Relaxed structures: MoW3S8

Biaxial strain was applied to MoW3S8 in the (0001) plane. Positive strain is tensile. The atoms and the rest of the lattice relaxed, so that the only stress is the imposed one.

MoW3S8 (R3m), relaxed in PBE+D3(BJ) (VASP):
{"group": "R3m", "cell": {"a": 6.313, "c": 18.068}, "sites": [["Mo", "3a", 0, 0, 0.0007], ["S", "3a", 0, 0, 0.2472], ["S", "3a", 0, 0, 0.4209], ["S", "9b", 0.1667, 0.3334, 0.7542], ["S", "9b", 0.1667, 0.3334, 0.5805], ["W", "9b", 0.1672, 0.3343, 0.334]]}

MoW3S8 (R3m), relaxed in LDA (SIESTA):
{"group": "R3m", "cell": {"a": 6.27, "c": 17.776}, "sites": [["Mo", "3a", 0, 0, 0.9993], ["S", "3a", 0, 0, 0.5781], ["S", "3a", 0, 0, 0.7539], ["S", "9b", 0.1668, 0.3336, 0.0873], ["S", "9b", 0.1668, 0.3336, 0.9113], ["W", "9b", 0.001, 0.5005, 0.9993]]}

MoW3S8 (R3m), -0.75% biaxial strain in the (0001) plane, relaxed in PBE+D3(BJ) (VASP):
{"group": "R3m", "cell": {"a": 6.266, "c": 18.138}, "sites": [["Mo", "3a", 0, 0, 0.0007], ["S", "3a", 0, 0, 0.247], ["S", "3a", 0, 0, 0.421], ["S", "9b", 0.1668, 0.3335, 0.5803], ["S", "9b", 0.1668, 0.3335, 0.7544], ["W", "9b", 0.1671, 0.3343, 0.334]]}

MoW3S8 (R3m), -0.75% biaxial strain in the (0001) plane, relaxed in LDA (SIESTA):
{"group": "R3m", "cell": {"a": 6.223, "c": 17.867}, "sites": [["Mo", "3a", 0, 0, 0.0007], ["S", "3a", 0, 0, 0.2461], ["S", "3a", 0, 0, 0.422], ["S", "9b", 0.0001, 0.5001, 0.4221], ["S", "9b", 0.0001, 0.5001, 0.246], ["W", "9b", 0.1672, 0.3343, 0.334]]}

MoW3S8 (R3m), -1.5% biaxial strain in the (0001) plane, relaxed in PBE+D3(BJ) (VASP):
{"group": "R3m", "cell": {"a": 6.218, "c": 18.205}, "sites": [["Mo", "3a", 0, 0, 0.0007], ["S", "3a", 0, 0, 0.2469], ["S", "3a", 0, 0, 0.4212], ["S", "9b", 0.1668, 0.3336, 0.5802], ["S", "9b", 0.1668, 0.3336, 0.7545], ["W", "9b", 0.1671, 0.3342, 0.334]]}

MoW3S8 (R3m), -1.5% biaxial strain in the (0001) plane, relaxed in LDA (SIESTA):
{"group": "R3m", "cell": {"a": 6.176, "c": 17.955}, "sites": [["Mo", "3a", 0, 0, 0.0007], ["S", "3a", 0, 0, 0.246], ["S", "3a", 0, 0, 0.4221], ["S", "9b", 0, 0.5, 0.4221], ["S", "9b", 0, 0.5, 0.2459], ["W", "9b", 0.1671, 0.3343, 0.334]]}

MoW3S8 (R3m), -2.25% biaxial strain in the (0001) plane, relaxed in PBE+D3(BJ) (VASP):
{"group": "R3m", "cell": {"a": 6.171, "c": 18.278}, "sites": [["Mo", "3a", 0, 0, 0.9993], ["S", "3a", 0, 0, 0.5786], ["S", "3a", 0, 0, 0.7533], ["S", "9b", 0.0004, 0.5002, 0.7533], ["S", "9b", 0.0004, 0.5002, 0.5787], ["W", "9b", 0.0009, 0.5004, 0.9993]]}

MoW3S8 (R3m), -2.25% biaxial strain in the (0001) plane, relaxed in LDA (SIESTA):
{"group": "R3m", "cell": {"a": 6.129, "c": 18.044}, "sites": [["Mo", "3a", 0, 0, 0.9993], ["S", "3a", 0, 0, 0.5779], ["S", "3a", 0, 0, 0.754], ["S", "9b", 0.0001, 0.5, 0.7542], ["S", "9b", 0.0001, 0.5001, 0.5778], ["W", "9b", 0.0009, 0.5005, 0.9993]]}

MoW3S8 (R3m), -2.25% biaxial strain in the (0001) plane, other dimensions held, relaxed in PBE+D3(BJ) (VASP):
{"group": "R3m", "cell": {"a": 6.171, "c": 18.068}, "sites": [["Mo", "3a", 0, 0, 0.9994], ["S", "3a", 0, 0, 0.5777], ["S", "3a", 0, 0, 0.7542], ["S", "9b", 0.0004, 0.5002, 0.7542], ["S", "9b", 0.0004, 0.5002, 0.5778], ["W", "9b", 0.0008, 0.5004, 0.9994]]}

MoW3S8 (R3m), -2.25% biaxial strain in the (0001) plane, other dimensions held, relaxed in LDA (SIESTA):
{"group": "R3m", "cell": {"a": 6.129, "c": 17.776}, "sites": [["Mo", "3a", 0, 0, 0.9993], ["S", "3a", 0, 0, 0.5767], ["S", "3a", 0, 0, 0.7552], ["S", "9b", 0.0001, 0.5, 0.7554], ["S", "9b", 0.0001, 0.5001, 0.5766], ["W", "9b", 0.0009, 0.5005, 0.9993]]}
